Relaxed structures: Pb2SSe

Films of Pb2SSe with (11-20) faces were cut to different thicknesses. Each has the bulk's composition, and bare surfaces. Indices refer to the conventional cell of the ordered crystal (R-3m). On the cubic axes of the simpler crystal in which S and Se aren't told apart, (11-20) is of the type {110}. The in-plane lattice was held at the bulk's, and all atoms relaxed.

The (11-20) surface of Pb2SSe (R-3m), 4.3 Å film, relaxed in r2SCAN (VASP):
8
Lattice="7.4391 -0.0019 0 -2.4806 7.0176 0 0 0 15.1608" pbc="T T F"
Pb 1.185 1.804 6.56
Pb 3.773 5.212 6.56
Se 3.72 -0.001 6.738
S -1.24 3.509 6.962
S 0 0 8.199
Se 2.479 3.508 8.423
Pb 5.013 1.703 8.601
Pb -0.055 5.313 8.601

The (11-20) surface of Pb2SSe (R-3m), 6.5 Å film, relaxed in r2SCAN (VASP):
12
Lattice="7.4391 -0.0019 0 -2.4806 7.0176 0 0 0 17.3217" pbc="T T F"
Se 3.72 -0.001 6.519
Pb 1.022 1.821 6.64
Pb 3.937 5.194 6.64
S -1.24 3.509 6.708
S 0 0 8.661
Pb 4.897 1.63 8.661
Se 2.479 3.508 8.661
Pb 0.061 5.386 8.661
S -1.24 3.509 10.614
Pb 1.022 1.821 10.682
Pb 3.937 5.194 10.682
Se 3.72 -0.001 10.803

The (11-20) surface of Pb2SSe (R-3m), 8.6 Å film, relaxed in r2SCAN (VASP):
16
Lattice="7.4391 -0.0019 0 -2.4806 7.0176 0 0 0 19.4825" pbc="T T F"
Pb 1.153 1.77 6.484
Pb 3.805 5.245 6.484
Se 3.72 -0.001 6.582
S -1.24 3.509 6.758
S 0 0 8.217
Se 2.479 3.508 8.323
Pb 5.002 1.721 8.471
Pb -0.044 5.295 8.471
Pb 1.197 1.786 11.012
Pb 3.762 5.23 11.012
Se 3.72 -0.001 11.16
S -1.24 3.509 11.266
S 0 0 12.724
Se 2.479 3.508 12.9
Pb 5.046 1.736 12.999
Pb -0.087 5.279 12.999
